Relaxed structures: SrZnBiF

In SrZnBiF, one Bi atom in 8 was replaced by Ge, Sn or Te. All runs used one cell of 32 atoms, in which the atoms and the lattice relaxed.

SrZnBiF (P4/nmm), relaxed in SG4 (VASP):
{"group": "P4/nmm", "origin": 2, "cell": {"a": 4.351, "c": 9.39}, "sites": [["Bi", "2c", 0.25, 0.25, 0.8139], ["F", "2b", 0.25, 0.75, 0.5], ["Sr", "2c", 0.25, 0.25, 0.3635], ["Zn", "2a", 0.25, 0.75, 0]]}

SrZnBiF (P4/nmm), relaxed in r2SCAN+rVV10+SOC (our DFT code):
{"group": "P4/nmm", "origin": 2, "cell": {"a": 4.358, "c": 9.388}, "sites": [["Bi", "2c", 0.25, 0.25, 0.8138], ["F", "2b", 0.25, 0.75, 0.5], ["Sr", "2c", 0.25, 0.25, 0.3654], ["Zn", "2a", 0.25, 0.75, 0]]}

Ge substituting for Bi in SrZnBiF (P4/nmm), 1 in 8, relaxed in r2SCAN (our DFT code):
{"group": "I4mm", "cell": {"a": 8.63, "c": 19.227}, "sites": [["Bi", "2a", 0, 0, 0.9114], ["Bi", "4b", 0, 0.5, 0.4103], ["Bi", "8c", 0.2433, 0.2433, 0.59], ["F", "8d", 0, 0.2482, 0.2491], ["F", "8d", 0, 0.2524, 0.7535], ["Ge", "2a", 0, 0, 0.4056], ["Sr", "2a", 0, 0, 0.1807], ["Sr", "2a", 0, 0, 0.6906], ["Sr", "4b", 0, 0.5, 0.1839], ["Sr", "8c", 0.2444, 0.2444, 0.3202], ["Zn", "8d", 0, 0.2265, 0.4902], ["Zn", "8d", 0, 0.2528, 0.0029]]}

Ge substituting for Bi in SrZnBiF (P4/nmm), 1 in 8, relaxed in PBEsol (our DFT code):
{"group": "I4mm", "cell": {"a": 8.578, "c": 18.963}, "sites": [["Bi", "2a", 0, 0, 0.9114], ["Bi", "4b", 0, 0.5, 0.4094], ["Bi", "8c", 0.2413, 0.2413, 0.5905], ["F", "8d", 0, 0.2477, 0.2485], ["F", "8d", 0, 0.2531, 0.7543], ["Ge", "2a", 0, 0, 0.403], ["Sr", "2a", 0, 0, 0.179], ["Sr", "2a", 0, 0, 0.6926], ["Sr", "4b", 0, 0.5, 0.1839], ["Sr", "8c", 0.2433, 0.2433, 0.3209], ["Zn", "8d", 0, 0.2264, 0.489], ["Zn", "8d", 0, 0.2533, 0.0036]]}

Ge substituting for Bi in SrZnBiF (P4/nmm), 1 in 8, relaxed in SG4 (VASP):
{"group": "I4mm", "cell": {"a": 8.589, "c": 18.968}, "sites": [["Bi", "2a", 0, 0, 0.9119], ["Bi", "4b", 0, 0.5, 0.4093], ["Bi", "8c", 0.24, 0.24, 0.5906], ["F", "8d", 0, 0.2476, 0.2479], ["F", "8d", 0, 0.2535, 0.7548], ["Ge", "2a", 0, 0, 0.4026], ["Sr", "2a", 0, 0, 0.1771], ["Sr", "2a", 0, 0, 0.693], ["Sr", "4b", 0, 0.5, 0.1831], ["Sr", "8c", 0.2425, 0.2425, 0.3217], ["Zn", "8d", 0, 0.2267, 0.4886], ["Zn", "8d", 0, 0.2538, 0.004]]}

Ge substituting for Bi in SrZnBiF (P4/nmm), 1 in 8, relaxed in r2SCAN+rVV10+SOC (our DFT code):
{"group": "I4mm", "cell": {"a": 8.597, "c": 18.955}, "sites": [["Bi", "2a", 0, 0, 0.9108], ["Bi", "4b", 0, 0.5, 0.4091], ["Bi", "8c", 0.243, 0.243, 0.5914], ["F", "8d", 0, 0.2482, 0.2486], ["F", "8d", 0, 0.2527, 0.7539], ["Ge", "2a", 0, 0, 0.404], ["Sr", "2a", 0, 0, 0.1796], ["Sr", "2a", 0, 0, 0.6908], ["Sr", "4b", 0, 0.5, 0.1834], ["Sr", "8c", 0.2437, 0.2437, 0.3206], ["Zn", "8d", 0, 0.2262, 0.4896], ["Zn", "8d", 0, 0.2534, 0.0035]]}

Ge substituting for Bi in SrZnBiF (P4/nmm), 1 in 8, relaxed in HSE06 (our DFT code):
{"group": "I4mm", "cell": {"a": 8.651, "c": 19.424}, "sites": [["Bi", "2a", 0, 0, 0.9118], ["Bi", "4b", 0, 0.5, 0.4102], ["Bi", "8c", 0.2434, 0.2434, 0.5896], ["F", "8d", 0, 0.2484, 0.2492], ["F", "8d", 0, 0.2521, 0.7532], ["Ge", "2a", 0, 0, 0.4066], ["Sr", "2a", 0, 0, 0.1815], ["Sr", "2a", 0, 0, 0.6905], ["Sr", "4b", 0, 0.5, 0.1843], ["Sr", "8c", 0.2447, 0.2447, 0.3198], ["Zn", "8d", 0, 0.2289, 0.4907], ["Zn", "8d", 0, 0.2532, 0.0027]]}

Sn substituting for Bi in SrZnBiF (P4/nmm), 1 in 8, relaxed in r2SCAN (our DFT code):
{"group": "I4mm", "cell": {"a": 8.664, "c": 19.369}, "sites": [["Bi", "2a", 0, 0, 0.9088], ["Bi", "4b", 0, 0.5, 0.4109], ["Bi", "8c", 0.2499, 0.2499, 0.0911], ["F", "8d", 0, 0.25, 0.7503], ["F", "8d", 0, 0.2525, 0.2499], ["Sn", "2a", 0, 0, 0.4068], ["Sr", "2a", 0, 0, 0.1866], ["Sr", "2a", 0, 0, 0.684], ["Sr", "4b", 0, 0.5, 0.1826], ["Sr", "8c", 0.2496, 0.2496, 0.3175], ["Zn", "8d", 0, 0.2364, 0.4978], ["Zn", "8d", 0, 0.2504, 0.0001]]}

Sn substituting for Bi in SrZnBiF (P4/nmm), 1 in 8, relaxed in PBEsol (our DFT code):
{"group": "I4mm", "cell": {"a": 8.611, "c": 19.098}, "sites": [["Bi", "2a", 0, 0, 0.9072], ["Bi", "4b", 0, 0.5, 0.4101], ["Bi", "8c", 0.2498, 0.2498, 0.0919], ["F", "8d", 0, 0.25, 0.7502], ["F", "8d", 0, 0.2525, 0.2501], ["Sn", "2a", 0, 0, 0.4058], ["Sr", "2a", 0, 0, 0.1868], ["Sr", "2a", 0, 0, 0.6835], ["Sr", "4b", 0, 0.5, 0.1823], ["Sr", "8c", 0.2498, 0.2498, 0.3179], ["Zn", "8d", 0, 0.2369, 0.4981], ["Zn", "8d", 0, 0.2496, 0.9998]]}

Sn substituting for Bi in SrZnBiF (P4/nmm), 1 in 8, relaxed in SG4 (VASP):
{"group": "I4mm", "cell": {"a": 8.622, "c": 19.107}, "sites": [["Bi", "2a", 0, 0, 0.9069], ["Bi", "4b", 0, 0.5, 0.41], ["Bi", "8c", 0.2493, 0.2493, 0.0919], ["F", "8d", 0, 0.2499, 0.7501], ["F", "8d", 0, 0.2527, 0.2501], ["Sn", "2a", 0, 0, 0.4062], ["Sr", "2a", 0, 0, 0.1861], ["Sr", "2a", 0, 0, 0.6824], ["Sr", "4b", 0, 0.5, 0.1814], ["Sr", "8c", 0.2497, 0.2497, 0.3188], ["Zn", "8d", 0, 0.2377, 0.4984], ["Zn", "8d", 0, 0.2494, 0.9996]]}

Sn substituting for Bi in SrZnBiF (P4/nmm), 1 in 8, relaxed in r2SCAN+rVV10+SOC (our DFT code):
{"group": "I4mm", "cell": {"a": 8.644, "c": 19.029}, "sites": [["Bi", "2a", 0, 0, 0.9078], ["Bi", "4b", 0, 0.5, 0.4095], ["Bi", "8c", 0.2495, 0.2495, 0.5923], ["F", "8d", 0, 0.2504, 0.7507], ["F", "8d", 0, 0.2526, 0.2496], ["Sn", "2a", 0, 0, 0.4053], ["Sr", "2a", 0, 0, 0.1857], ["Sr", "2a", 0, 0, 0.6844], ["Sr", "4b", 0, 0.5, 0.1823], ["Sr", "8c", 0.2489, 0.2489, 0.3182], ["Zn", "8d", 0, 0.2361, 0.4969], ["Zn", "8d", 0, 0.2508, 0.0006]]}

Sn substituting for Bi in SrZnBiF (P4/nmm), 1 in 8, relaxed in HSE06 (our DFT code):
{"group": "I4mm", "cell": {"a": 8.682, "c": 19.564}, "sites": [["Bi", "2a", 0, 0, 0.9093], ["Bi", "4b", 0, 0.5, 0.411], ["Bi", "8c", 0.2499, 0.2499, 0.0907], ["F", "8d", 0, 0.25, 0.7503], ["F", "8d", 0, 0.2524, 0.2498], ["Sn", "2a", 0, 0, 0.4073], ["Sr", "2a", 0, 0, 0.1866], ["Sr", "2a", 0, 0, 0.6842], ["Sr", "4b", 0, 0.5, 0.1829], ["Sr", "8c", 0.2495, 0.2495, 0.3171], ["Zn", "8d", 0, 0.2379, 0.4981], ["Zn", "8d", 0, 0.2507, 0.0002]]}

Te substituting for Bi in SrZnBiF (P4/nmm), 1 in 8, relaxed in r2SCAN (our DFT code):
{"group": "I4mm", "cell": {"a": 8.865, "c": 18.568}, "sites": [["Bi", "2a", 0, 0, 0.9044], ["Bi", "4b", 0, 0.5, 0.4051], ["Bi", "8c", 0.2491, 0.2491, 0.0912], ["F", "8d", 0, 0.2467, 0.2507], ["F", "8d", 0, 0.2504, 0.7494], ["Sr", "2a", 0, 0, 0.1809], ["Sr", "2a", 0, 0, 0.6826], ["Sr", "4b", 0, 0.5, 0.1842], ["Sr", "8c", 0.2495, 0.2495, 0.3169], ["Te", "2a", 0, 0, 0.416], ["Zn", "8d", 0, 0.2464, 0.9977], ["Zn", "8d", 0, 0.2655, 0.5035]]}

Te substituting for Bi in SrZnBiF (P4/nmm), 1 in 8, relaxed in PBEsol (our DFT code):
{"group": "I4mm", "cell": {"a": 8.794, "c": 18.337}, "sites": [["Bi", "2a", 0, 0, 0.9032], ["Bi", "4b", 0, 0.5, 0.4038], ["Bi", "8c", 0.2493, 0.2493, 0.0924], ["F", "8d", 0, 0.2464, 0.2507], ["F", "8d", 0, 0.2505, 0.7495], ["Sr", "2a", 0, 0, 0.1801], ["Sr", "2a", 0, 0, 0.6825], ["Sr", "4b", 0, 0.5, 0.1838], ["Sr", "8c", 0.2492, 0.2492, 0.3174], ["Te", "2a", 0, 0, 0.4158], ["Zn", "8d", 0, 0.2468, 0.9978], ["Zn", "8d", 0, 0.2647, 0.5031]]}

Te substituting for Bi in SrZnBiF (P4/nmm), 1 in 8, relaxed in SG4 (VASP):
{"group": "I4mm", "cell": {"a": 8.806, "c": 18.317}, "sites": [["Bi", "2a", 0, 0, 0.9032], ["Bi", "4b", 0, 0.5, 0.4036], ["Bi", "8c", 0.2496, 0.2496, 0.0925], ["F", "8d", 0, 0.2464, 0.2506], ["F", "8d", 0, 0.2506, 0.7496], ["Sr", "2a", 0, 0, 0.1787], ["Sr", "2a", 0, 0, 0.6817], ["Sr", "4b", 0, 0.5, 0.1827], ["Sr", "8c", 0.249, 0.249, 0.3185], ["Te", "2a", 0, 0, 0.416], ["Zn", "8d", 0, 0.247, 0.9979], ["Zn", "8d", 0, 0.2644, 0.5028]]}

Te substituting for Bi in SrZnBiF (P4/nmm), 1 in 8, relaxed in r2SCAN+rVV10+SOC (our DFT code):
{"group": "I4mm", "cell": {"a": 8.827, "c": 18.317}, "sites": [["Bi", "2a", 0, 0, 0.9034], ["Bi", "4b", 0, 0.5, 0.4038], ["Bi", "8c", 0.2494, 0.2494, 0.0926], ["F", "8d", 0, 0.2467, 0.2505], ["F", "8d", 0, 0.2504, 0.7495], ["Sr", "2a", 0, 0, 0.1803], ["Sr", "2a", 0, 0, 0.6824], ["Sr", "4b", 0, 0.5, 0.1838], ["Sr", "8c", 0.2493, 0.2493, 0.3173], ["Te", "2a", 0, 0, 0.4149], ["Zn", "8d", 0, 0.2468, 0.9979], ["Zn", "8d", 0, 0.2653, 0.5033]]}
